Relaxed structures: SrCaTi2O6

The outermost plane of O on both faces of a (100) film of SrCaTi2O6 was replaced by S or Se. The film has 30 atoms in its cell. They relaxed, at the in-plane lattice that an earlier step gave it.

A (100) film of SrCaTi2O6, about 8 Å thick, relaxed in PBE:
30
Lattice="7.8816 0 0 0 5.4741 0 0 0 20.705" pbc="T T F"
O 1.857 1.639 6.647
O 6.025 3.835 6.647
O 3.941 0 7.545
Sr 3.941 2.737 7.516
O 0 0 7.697
Ti 1.961 0.221 7.696
Ca 0 2.737 7.658
Ti 5.921 5.253 7.696
O 5.95 1.697 8.671
O 1.932 3.777 8.671
O 2.064 1.062 9.328
O 5.818 4.412 9.328
Sr 0 0 10.352
Ca 3.941 0 10.352
O 0 2.737 10.352
Ti 1.989 2.737 10.352
O 3.941 2.737 10.352
Ti 5.892 2.737 10.352
O 5.818 1.062 11.377
O 2.064 4.412 11.377
O 1.932 1.697 12.034
O 5.95 3.777 12.034
O 0 0 13.008
Ti 5.921 0.221 13.009
Ca 0 2.737 13.047
Ti 1.961 5.253 13.009
O 3.941 0 13.16
Sr 3.941 2.737 13.189
O 6.025 1.639 14.058
O 1.857 3.835 14.058

A (100) film of SrCaTi2O6, about 8 Å thick, with S for the outermost O, relaxed in PBE:
30
Lattice="7.8816 0 0 0 5.4741 0 0 0 20.4101" pbc="T T F"
S 1.846 1.456 5.817
S 6.036 4.018 5.817
Sr 3.941 2.737 7.318
Ca 0 2.737 7.465
Ti 1.96 0.087 7.622
Ti 5.922 5.387 7.622
O 0 0 7.702
O 3.941 0 7.654
O 5.954 1.723 8.476
O 1.928 3.751 8.476
O 2.03 1.098 9.17
O 5.852 4.377 9.17
Sr 0 0 10.205
Ca 3.941 0 10.205
O 0 2.737 10.205
Ti 1.983 2.737 10.205
O 3.941 2.737 10.205
Ti 5.898 2.737 10.205
O 5.852 1.098 11.24
O 2.03 4.377 11.24
O 1.928 1.723 11.934
O 5.954 3.751 11.934
O 0 0 12.708
O 3.941 0 12.756
Ti 5.922 0.087 12.788
Ti 1.96 5.387 12.788
Ca 0 2.737 12.946
Sr 3.941 2.737 13.092
S 6.036 1.456 14.593
S 1.846 4.018 14.593

A (100) film of SrCaTi2O6, about 8 Å thick, with Se for the outermost O, relaxed in PBE:
30
Lattice="7.8816 0 0 0 5.4741 0 0 0 20.4101" pbc="T T F"
Se 1.84 1.398 5.629
Se 6.042 4.076 5.629
Sr 3.941 2.737 7.308
Ca 0 2.737 7.464
Ti 1.96 0.062 7.631
Ti 5.921 5.412 7.631
O 0 0 7.713
O 3.941 0 7.678
O 5.954 1.73 8.465
O 1.928 3.744 8.465
O 2.026 1.104 9.166
O 5.856 4.37 9.166
Sr 0 0 10.205
Ca 3.941 0 10.205
O 0 2.737 10.205
Ti 1.984 2.737 10.205
O 3.941 2.737 10.205
Ti 5.898 2.737 10.205
O 5.856 1.104 11.244
O 2.026 4.37 11.244
O 1.928 1.73 11.945
O 5.954 3.744 11.945
O 0 0 12.697
O 3.941 0 12.732
Ti 5.921 0.062 12.779
Ti 1.96 5.412 12.779
Ca 0 2.737 12.946
Sr 3.941 2.737 13.102
Se 6.042 1.398 14.781
Se 1.84 4.076 14.781
